Relaxed structures: Cu2CdGeSe4

In Cu2CdGeSe4, one Cd atom in 5 was replaced by Sc or Rh. All runs used one cell of 40 atoms, in which the atoms and the lattice relaxed.

Cu2CdGeSe4 (I-42m), relaxed in r2SCAN+D3(BJ):
{"group": "I-42m", "cell": {"a": 5.744, "c": 11.003}, "sites": [["Cd", "2a", 0, 0, 0], ["Cu", "4d", 0, 0.5, 0.25], ["Ge", "2b", 0, 0, 0.5], ["Se", "8i", 0.2308, 0.2308, 0.3645]]}

Sc substituting for Cd in Cu2CdGeSe4 (I-42m), 1 in 5, spin-polarized, relaxed in r2SCAN:
{"group": "I-4", "cell": {"a": 12.936, "c": 11.08}, "sites": [["Cd", "8g", 0.1007, 0.2995, 0.4986], ["Cu", "2c", 0, 0.5, 0.25], ["Cu", "2d", 0, 0.5, 0.75], ["Cu", "8g", 0.0982, 0.8005, 0.7525], ["Cu", "8g", 0.1, 0.8014, 0.2488], ["Ge", "2b", 0, 0, 0.5], ["Ge", "8g", 0.1016, 0.3025, 0.9993], ["Sc", "2a", 0, 0, 0], ["Se", "8g", 0.0389, 0.6528, 0.8655], ["Se", "8g", 0.0463, 0.1389, 0.6346], ["Se", "8g", 0.0531, 0.1589, 0.1315], ["Se", "8g", 0.06, 0.6475, 0.3625], ["Se", "8g", 0.2393, 0.2551, 0.8621]]}

Sc substituting for Cd in Cu2CdGeSe4 (I-42m), 1 in 5, spin-polarized, relaxed in PBEsol:
{"group": "I-4", "cell": {"a": 12.843, "c": 11.015}, "sites": [["Cd", "8g", 0.1004, 0.2991, 0.4986], ["Cu", "2c", 0, 0.5, 0.25], ["Cu", "2d", 0, 0.5, 0.75], ["Cu", "8g", 0.098, 0.8008, 0.7536], ["Cu", "8g", 0.1, 0.8016, 0.2484], ["Ge", "2b", 0, 0, 0.5], ["Ge", "8g", 0.1022, 0.3033, 0.9984], ["Sc", "2a", 0, 0, 0], ["Se", "8g", 0.0405, 0.6522, 0.864], ["Se", "8g", 0.0466, 0.1403, 0.6368], ["Se", "8g", 0.0527, 0.1584, 0.1324], ["Se", "8g", 0.0586, 0.648, 0.3603], ["Se", "8g", 0.2413, 0.2548, 0.8598]]}

Sc substituting for Cd in Cu2CdGeSe4 (I-42m), 1 in 5, spin-polarized, relaxed in r2SCAN+D3(BJ):
{"group": "I-4", "cell": {"a": 12.872, "c": 10.992}, "sites": [["Cd", "8g", 0.1009, 0.2993, 0.4986], ["Cu", "2c", 0, 0.5, 0.25], ["Cu", "2d", 0, 0.5, 0.75], ["Cu", "8g", 0.0982, 0.8006, 0.7528], ["Cu", "8g", 0.0999, 0.8014, 0.2484], ["Ge", "2b", 0, 0, 0.5], ["Ge", "8g", 0.1017, 0.3028, 0.9995], ["Sc", "2a", 0, 0, 0], ["Se", "8g", 0.0389, 0.6527, 0.8654], ["Se", "8g", 0.0463, 0.1389, 0.6349], ["Se", "8g", 0.0532, 0.1591, 0.1316], ["Se", "8g", 0.0597, 0.6477, 0.3622], ["Se", "8g", 0.2393, 0.2553, 0.8617]]}

Rh substituting for Cd in Cu2CdGeSe4 (I-42m), 1 in 5, spin-polarized, relaxed in r2SCAN:
{"group": "I-4", "cell": {"a": 12.895, "c": 10.947}, "sites": [["Cd", "8g", 0.1011, 0.2986, 0.5009], ["Cu", "2c", 0, 0.5, 0.25], ["Cu", "2d", 0, 0.5, 0.75], ["Cu", "8g", 0.0925, 0.8023, 0.242], ["Cu", "8g", 0.1014, 0.8059, 0.7578], ["Ge", "2b", 0, 0, 0.5], ["Ge", "8g", 0.103, 0.3024, 0.9989], ["Rh", "2a", 0, 0, 0], ["Se", "8g", 0.038, 0.6536, 0.8649], ["Se", "8g", 0.046, 0.1373, 0.6377], ["Se", "8g", 0.0516, 0.1517, 0.1159], ["Se", "8g", 0.0592, 0.649, 0.3612], ["Se", "8g", 0.2403, 0.2547, 0.8594]]}

Rh substituting for Cd in Cu2CdGeSe4 (I-42m), 1 in 5, spin-polarized, relaxed in PBEsol:
{"group": "I-4", "cell": {"a": 12.797, "c": 10.895}, "sites": [["Cd", "8g", 0.1014, 0.2985, 0.501], ["Cu", "2c", 0, 0.5, 0.25], ["Cu", "2d", 0, 0.5, 0.75], ["Cu", "8g", 0.0926, 0.8028, 0.2425], ["Cu", "8g", 0.1016, 0.8055, 0.7572], ["Ge", "2b", 0, 0, 0.5], ["Ge", "8g", 0.1031, 0.3026, 0.9996], ["Rh", "2a", 0, 0, 0], ["Se", "8g", 0.0395, 0.6535, 0.8634], ["Se", "8g", 0.0462, 0.1387, 0.6394], ["Se", "8g", 0.0509, 0.1494, 0.1175], ["Se", "8g", 0.0573, 0.6499, 0.359], ["Se", "8g", 0.2413, 0.2537, 0.8577]]}

Rh substituting for Cd in Cu2CdGeSe4 (I-42m), 1 in 5, spin-polarized, relaxed in r2SCAN+D3(BJ):
{"group": "I-4", "cell": {"a": 12.832, "c": 10.862}, "sites": [["Cd", "8g", 0.1014, 0.2984, 0.5012], ["Cu", "2c", 0, 0.5, 0.25], ["Cu", "2d", 0, 0.5, 0.75], ["Cu", "8g", 0.0924, 0.8022, 0.2418], ["Cu", "8g", 0.1014, 0.8059, 0.7579], ["Ge", "2b", 0, 0, 0.5], ["Ge", "8g", 0.1032, 0.3027, 0.9989], ["Rh", "2a", 0, 0, 0], ["Se", "8g", 0.0381, 0.6536, 0.8646], ["Se", "8g", 0.0461, 0.1373, 0.6381], ["Se", "8g", 0.0517, 0.152, 0.1159], ["Se", "8g", 0.0588, 0.6492, 0.361], ["Se", "8g", 0.2404, 0.2548, 0.859]]}
